Relaxed structures: Mg2Zn3O5

In Mg2Zn3O5, one Zn atom in 9 (site 3 of 3) was replaced by Li, Al or Ag. All runs used one cell of 30 atoms, in which the atoms and the lattice relaxed.

Mg2Zn3O5 (Cm), relaxed in r2SCAN (VASP):
{"group": "Cm", "cell": {"a": 5.588, "b": 3.228, "c": 13.252, "beta": 98.07}, "sites": [["Mg", "2a", 0.2004, 0, 0.6014], ["Mg", "2a", 0.401, 0, 0.2018], ["O", "2a", 0.0494, 0.5, 0.6483], ["O", "2a", 0.1505, 0, 0.4514], ["O", "2a", 0.2501, 0.5, 0.2486], ["O", "2a", 0.351, 0, 0.0516], ["O", "2a", 0.4491, 0.5, 0.8495], ["Zn", "2a", 0.0004, 0, 0.9998], ["Zn", "2a", 0.0986, 0.5, 0.7988], ["Zn", "2a", 0.2996, 0.5, 0.399]]}

Mg2Zn3O5 (started in Cm), relaxed in PBEsol (VASP) (doubtful: it relaxed to a cell whose proportions differ from the given one's by over 8%):
{"group": "R3m", "cell": {"a": 3.232, "c": 39.309}, "sites": [["Mg", "3a", 0, 0, 0.5994], ["Mg", "3a", 0, 0, 0.7995], ["O", "3a", 0, 0, 0.0502], ["O", "3a", 0, 0, 0.2504], ["O", "3a", 0, 0, 0.4505], ["O", "3a", 0, 0, 0.6497], ["O", "3a", 0, 0, 0.8497], ["Zn", "3a", 0, 0, 0], ["Zn", "3a", 0, 0, 0.2003], ["Zn", "3a", 0, 0, 0.4003]]}

Li substituting for Zn (site 3 of 3) in Mg2Zn3O5 (Cm), 1 in 9, spin-polarized, relaxed in r2SCAN (VASP):
30
Lattice="4.8209 -2.7834 0.0002 4.8209 2.7834 0.0001 -1.6067 0.9276 13.0965" pbc="T T T"
Zn 3.221 0.004 0.039
Zn 6.44 -0.007 0.039
Zn 4.821 2.775 0.039
O 0.038 0.01 1.968
O 3.224 -0.038 1.968
O 6.412 0.009 1.969
Zn 1.618 -0.934 2.637
Zn 4.832 -0.934 2.637
Li 3.235 1.844 2.677
O 1.605 -0.927 4.603
O 4.819 -0.927 4.603
O 3.213 1.856 4.612
Mg 1.626 0.941 5.189
Mg 4.798 0.941 5.19
Mg 8.033 0.904 5.189
O 3.204 -1.843 7.188
O 1.591 0.93 7.188
O 4.816 0.93 7.188
Zn 3.203 0.012 7.859
Zn 6.421 0.004 7.86
Zn 4.805 2.787 7.859
O 3.208 0.004 9.838
O 6.423 0.003 9.838
O 4.815 2.786 9.838
Mg 1.602 -0.925 10.45
Mg 4.816 -0.925 10.45
Mg 3.209 1.858 10.452
O 1.613 -0.931 12.42
O 4.826 -0.931 12.42
O 3.22 1.852 12.422

Li substituting for Zn (site 3 of 3) in Mg2Zn3O5 (Cm), 1 in 9, spin-polarized, relaxed in PBEsol (VASP) (doubtful: it relaxed to a cell whose proportions differ from the given one's by over 8%):
30
Lattice="4.8301 -2.7887 -0.0003 4.8299 2.7883 -0.0001 -1.6106 0.9299 13.0862" pbc="T T T"
Zn 3.22 0.006 0.044
Zn 6.446 -0.004 0.044
Zn 4.825 2.786 0.044
O 0.028 0.017 1.972
O 3.22 -0.033 1.972
O 6.412 0.016 1.971
Zn 1.61 -0.93 2.628
Zn 4.83 -0.929 2.628
Li 3.22 1.859 2.675
O 1.61 -0.929 4.593
O 4.83 -0.929 4.593
O 3.22 1.859 4.606
Mg 1.631 0.942 5.181
Mg 4.809 0.942 5.181
Mg 8.05 0.905 5.181
O 3.22 -1.852 7.186
O 1.604 0.926 7.186
O 4.835 0.926 7.186
Zn 3.219 0.005 7.849
Zn 6.444 -0.003 7.848
Zn 4.825 2.786 7.849
O 3.22 0.001 9.825
O 6.441 -0.001 9.824
O 4.829 2.788 9.825
Mg 1.61 -0.93 10.439
Mg 4.83 -0.929 10.439
Mg 3.219 1.859 10.442
O 4.83 -0.929 12.419
O 3.219 1.859 12.422
O 6.439 1.858 12.419

Al substituting for Zn (site 3 of 3) in Mg2Zn3O5 (Cm), 1 in 9, relaxed in r2SCAN (VASP):
30
Lattice="4.8428 -2.796 -0.0013 4.8426 2.7957 -0.0006 -1.6169 0.9335 13.1065" pbc="T T T"
O 6.602 -0.084 2.048
O 3.228 0.17 2.049
O 4.695 2.711 2.049
Zn 1.613 -0.931 2.627
Zn 4.841 -0.931 2.626
Al 3.227 1.865 2.636
O 3.227 1.865 4.431
O 1.613 -0.931 4.602
O 4.841 -0.931 4.602
Mg 3.227 -1.858 5.22
Mg 1.609 0.93 5.221
Mg 4.846 0.93 5.22
O 1.627 0.943 7.169
O 4.825 0.942 7.169
O 8.068 0.915 7.168
Zn 0.009 0.009 7.877
Zn 3.225 -0.013 7.877
Zn 6.442 0.009 7.88
O 0.001 0.003 9.848
O 3.227 -0.002 9.848
O 6.452 0.002 9.853
Mg 1.613 -0.929 10.468
Mg 4.839 -0.932 10.468
Mg 3.229 1.864 10.457
O 4.833 -0.937 12.45
O 3.237 1.859 12.441
O 1.614 -0.921 12.45
Zn 1.616 0.942 13.102
Zn 4.848 0.929 13.101
Zn 3.221 3.721 13.102

Al substituting for Zn (site 3 of 3) in Mg2Zn3O5 (Cm), 1 in 9, relaxed in PBEsol (VASP) (doubtful: it relaxed to a cell whose proportions differ from the given one's by over 8%):
30
Lattice="4.8493 -2.7998 -0.0012 4.8486 2.7986 -0.0006 -1.619 0.9347 13.0994" pbc="T T T"
O 6.602 -0.08 2.04
O 3.232 0.159 2.041
O 4.71 2.719 2.041
Zn 1.616 -0.933 2.624
Zn 4.848 -0.933 2.623
Al 3.232 1.866 2.627
O 3.232 1.866 4.43
O 1.616 -0.933 4.595
O 4.848 -0.933 4.594
Mg 3.232 -1.861 5.219
Mg 1.611 0.931 5.219
Mg 4.853 0.93 5.219
O 1.629 0.942 7.175
O 4.835 0.94 7.175
O 8.08 0.917 7.174
Zn 0.009 0.006 7.873
Zn 3.232 -0.011 7.873
Zn 6.455 0.005 7.876
O 0 0.002 9.841
O 3.231 -0.002 9.841
O 6.462 0.001 9.846
Mg 1.615 -0.93 10.459
Mg 4.845 -0.934 10.459
Mg 3.233 1.866 10.452
O 4.838 -0.937 12.45
O 3.238 1.862 12.445
O 1.614 -0.922 12.45
Zn 1.614 0.941 13.092
Zn 4.85 0.932 13.091
Zn 3.224 3.729 13.092

Ag substituting for Zn (site 3 of 3) in Mg2Zn3O5 (Cm), 1 in 9, spin-polarized, relaxed in r2SCAN (VASP):
30
Lattice="4.8629 -2.8076 -0.0021 4.8625 2.807 -0.0011 -1.6253 0.9383 13.2465" pbc="T T T"
O 3.251 -0.196 1.896
O 0.174 0.09 1.897
O 6.325 0.091 1.9
Zn 1.631 -0.939 2.689
Zn 4.87 -0.944 2.688
Ag 3.25 1.867 2.678
O 1.618 -0.934 4.661
O 4.859 -0.935 4.66
O 3.236 1.875 4.904
Mg 3.238 -1.855 5.33
Mg 1.604 0.93 5.331
Mg 4.871 0.931 5.327
O 3.237 -1.843 7.305
O 1.593 0.925 7.306
O 4.878 0.927 7.302
Zn 3.237 0.025 7.972
Zn 6.495 -0.007 7.967
Zn 4.838 2.799 7.972
O 6.482 0.001 9.944
O 3.236 0.008 9.955
O 4.853 2.808 9.955
Mg 4.86 -0.931 10.546
Mg 6.478 1.871 10.546
Mg 3.233 1.877 10.561
O 4.875 -0.923 12.523
O 3.221 1.883 12.533
O 6.478 1.854 12.523
Zn 3.251 -1.858 13.193
Zn 1.613 0.921 13.194
Zn 4.846 0.945 13.197

Ag substituting for Zn (site 3 of 3) in Mg2Zn3O5 (Cm), 1 in 9, spin-polarized, relaxed in PBEsol (VASP) (doubtful: it relaxed to a cell whose proportions differ from the given one's by over 8%):
30
Lattice="4.8708 -2.8122 -0.0003 4.871 2.8125 -0.0001 -1.6241 0.9377 13.2011" pbc="T T T"
O 3.247 -0.19 1.905
O 0.164 0.095 1.905
O 6.333 0.094 1.906
Ag 3.25 1.874 2.646
Zn 4.871 -0.937 2.681
Zn 6.494 1.875 2.681
O 1.623 -0.937 4.647
O 4.87 -0.937 4.646
O 3.246 1.876 4.862
Mg 3.247 -1.861 5.299
Mg 1.612 0.931 5.299
Mg 4.881 0.932 5.299
O 3.248 -1.853 7.284
O 1.605 0.926 7.284
O 4.887 0.928 7.284
Zn 3.247 0.017 7.943
Zn 6.509 -0.008 7.936
Zn 4.856 2.805 7.943
O 3.247 0.004 9.921
O 6.498 -0.001 9.91
O 4.867 2.811 9.921
Mg 4.874 -0.935 10.51
Mg 3.244 1.877 10.522
Mg 6.494 1.872 10.51
O 4.885 -0.928 12.495
O 3.232 1.884 12.503
O 6.494 1.858 12.495
Zn 3.257 -1.867 13.158
Zn 1.622 0.925 13.158
Zn 4.862 0.943 13.158
